Relaxed structures: Sn3GeO8

One point defect at a time was put into Sn3GeO8: O vacancy (site 1 of 4); Ge-on-Sn antisite (site 1 of 2). The perfect cell has 24 atoms. Its lattice was held, and the atoms relaxed.

A neutral O vacancy (site 1 of 4) in Sn3GeO8 (P2/m), 24-atom cell, relaxed in PBEsol (VASP):
23
Lattice="-4.6738 -3.1455 0.0257 4.6738 -3.1455 -0.0257 -0.0514 3.1455 9.3871" pbc="T T T"
Ge -0.027 -6.208 0.026
Ge -0.027 -3.228 0.026
O -0.729 -1.573 0.805
O -0.867 -4.718 0.861
O 1.404 -3.138 1.228
O -3.27 -3.153 1.253
Sn -2.363 -1.573 2.273
Sn 2.269 -1.573 2.275
O -1.456 -3.148 3.172
O -1.456 0.002 3.172
O -3.828 -1.573 3.744
O 0.84 -1.573 3.718
Sn -0.06 -3.125 4.737
Sn -0.06 -0.021 4.737
O 3.729 -1.573 5.608
O -1.026 -1.573 5.663
O 1.424 -3.115 6.155
O 1.424 -0.03 6.155
Sn 2.329 -1.573 7.116
Sn -2.581 -1.573 7.352
O -1.273 0.046 8.042
O 3.4 -0.046 8.016
O 0.832 -1.573 8.573

A neutral Ge-on-Sn antisite (site 1 of 2) in Sn3GeO8 (P2/m), 24-atom cell, relaxed in PBEsol (VASP):
24
Lattice="-4.6738 -3.1455 0.0257 4.6738 -3.1455 -0.0257 -0.0514 3.1455 9.3871" pbc="T T T"
O -0.884 -1.573 0.74
O -0.826 -4.718 0.846
O -3.344 -3.169 1.325
O 1.329 -3.122 1.3
Sn -2.394 -1.573 2.237
Sn 2.331 -1.573 2.245
O -1.458 -3.12 3.207
O -1.458 -0.025 3.207
O -3.816 -1.573 3.774
O 0.925 -1.573 3.831
Sn -0.028 -3.145 4.747
Sn -0.028 -0.001 4.747
O 3.684 -1.573 5.609
O -0.949 -1.573 5.753
O 1.46 0.108 6.236
O -3.213 -0.108 6.262
Ge -2.369 -1.573 7.148
Sn 2.321 -1.573 7.141
O -1.43 -0.099 8.031
O 3.244 0.099 8.006
O 0.839 1.573 8.447
O 0.828 -1.573 8.544
Ge -0.053 -3.138 9.337
Ge -0.053 -0.008 9.337
